Crystal record: SrCaHfIrO6 (I-4)

This crystal was built from Sr2HfRuO6 (I4/m; itself made from SrRuO3 by substitution) by replacing 50% of the Sr by Ca in an ordered pattern, then replacing Ru by Ir.

How was it computed?
We optimised the atoms and lattice with plane-wave PBEsol in VASP, keeping the symmetry. For comparison we relaxed it with the machine-learned potential MACE-MPA-0.

Computing times, on virtual CPUs of a shared server
Method | k-points | One run
PBEsol (VASP) | 8×8×8 | 3.3 min on 4 CPUs
MACE-MPA-0 | n/a | under 1 s on 1 CPU
One run is the wall time to compute the 10-atom cell from scratch, at fixed geometry with those k-points, plus any analysis of its bands, orbitals and charges, which differs between methods.

A machine-learned potential finds that this structure, once disturbed, distorts and gains at least 7 meV per atom. The density of states is a broadened average over interpolated bands, and can be 20% or more from the value at the Fermi level itself. PBEsol often misses the gap of magnetic compounds like this one. Bulk SrCaHfIrO6 was computed with parallel spins. At its relaxed geometry under PBEsol, one antiparallel start ends about 25 meV per magnetic atom higher, and no other order was tried.

Where are the atoms?
data_SrCaHfIrO6
_symmetry_space_group_name_H-M 'I-4'
_symmetry_Int_Tables_number 82
_cell_length_a 5.563
_cell_length_b 5.563
_cell_length_c 8.042
_cell_angle_alpha 90
_cell_angle_beta 90
_cell_angle_gamma 90
loop_
_atom_site_label
_atom_site_fract_x
_atom_site_fract_y
_atom_site_fract_z
O1 0.1898 0.6964 0.0083
O2 0 0 0.2475
Ca1 0 0.5 0.25
Sr1 0.5 0 0.25
Ir1 0 0 0
Hf1 0 0 0.5

What does the calculation predict?
Formation energy (eV/atom): PBEsol gives −2.597, MACE-MPA-0 gives −2.648
Spin moment per atom (μB): PBEsol gives 0.09
Volume per atom (Å³): PBEsol gives 12.44, MACE-MPA-0 gives 12.90
Density of states at E_F (states/eV per atom): PBEsol gives 0.44

It has no band gap in PBEsol, and the states at the Fermi level are mainly Ir d and O p.

What is known of its stability?
At 0 K, MACE-MPA-0 finds it unstable, with imaginary vibration at the zone centre (down to 94i cm⁻¹).